Orthorhombic K2AuBr2Cl2 from first principles

This crystal was modelled from K2AuBr4 (P4/mmm) by replacing 50% of the Br by Cl in an ordered pattern.

Method
Structure relaxed by r2SCAN in our DFT code. Relaxed separately: the hybrid HSE06 (our DFT code), PBEsol (our DFT code) and the machine-learned potential MACE-MPA-0.

Computing times, on virtual CPUs of a shared AMD EPYC server
Method | k-points | One run
r2SCAN (our DFT code) | 5×5×9 | 58 s on 1 CPU
r2SCAN (VASP) | 5×5×9 | not given
PBEsol (our DFT code) | 5×5×9 | 38 s on 1 CPU
r2SCAN+SOC (our DFT code) | 5×5×9 | 40 s on 2 CPUs
MS-PBEl (VASP) | 5×5×9 | not given
HSE06 (our DFT code) | 4×4×7 | 54 s on 2 CPUs
HSEsol (our DFT code) | 4×4×7 | 50 s on 2 CPUs
MACE-MPA-0 | n/a | under 1 s on 1 CPU
One run is the wall time to compute the 7-atom cell from scratch, at fixed geometry with those k-points, plus any analysis of its bands, orbitals and charges, which differs between methods.

The formation energy's elemental references include the Br2 molecule. HSE06 tends to make a metal's bands too wide and its moments too large, so a GGA is often nearer to measurement. The density of states is a broadened average over interpolated bands, and can be 20% or more from the value at the Fermi level itself. A review of the runs doubts the band gap and density of states, as a missing or small moment may come from starting with too little spin, or none.

Structure
The crystal is orthorhombic (Cmmm). Its primitive cell in extended XYZ format, in Å:
7
Lattice="7.2956 0.3253 0 0.3253 7.2956 0 0 0 4.1658" pbc="T T T"
K 0.163 3.648 2.083
K 3.648 0.163 2.083
Cl 1.719 1.719 0
Cl 5.902 5.902 0
Br 5.468 2.153 0
Br 2.153 5.468 0
Au 0 0 0

Stability
At 0 K, r2SCAN finds no imaginary vibration at the zone centre.

Properties
Property | r2SCAN | HSE06 | PBEsol | MACE-MPA-0
Formation energy (eV/atom) | −1.392 | −1.245 | −1.235 | −1.308
Volume per atom (Å³) | 31.61 | 32.84 | 30.76 | 33.91
Bulk modulus (GPa) | n/a | 12 | 13 | 12
Density of states within 0.4 eV of E_F (states/eV per atom) | 0.33 | 0.32 | 0.31 | n/a
Shear modulus (GPa) | n/a | 6 | 7 | 6
Debye temperature from elasticity (K) | n/a | 134 | 142 | 132

It has no band gap in r2SCAN, and the states at the Fermi level are mainly Br p, Au d and Cl p. It has none in HSE06 or HSEsol either.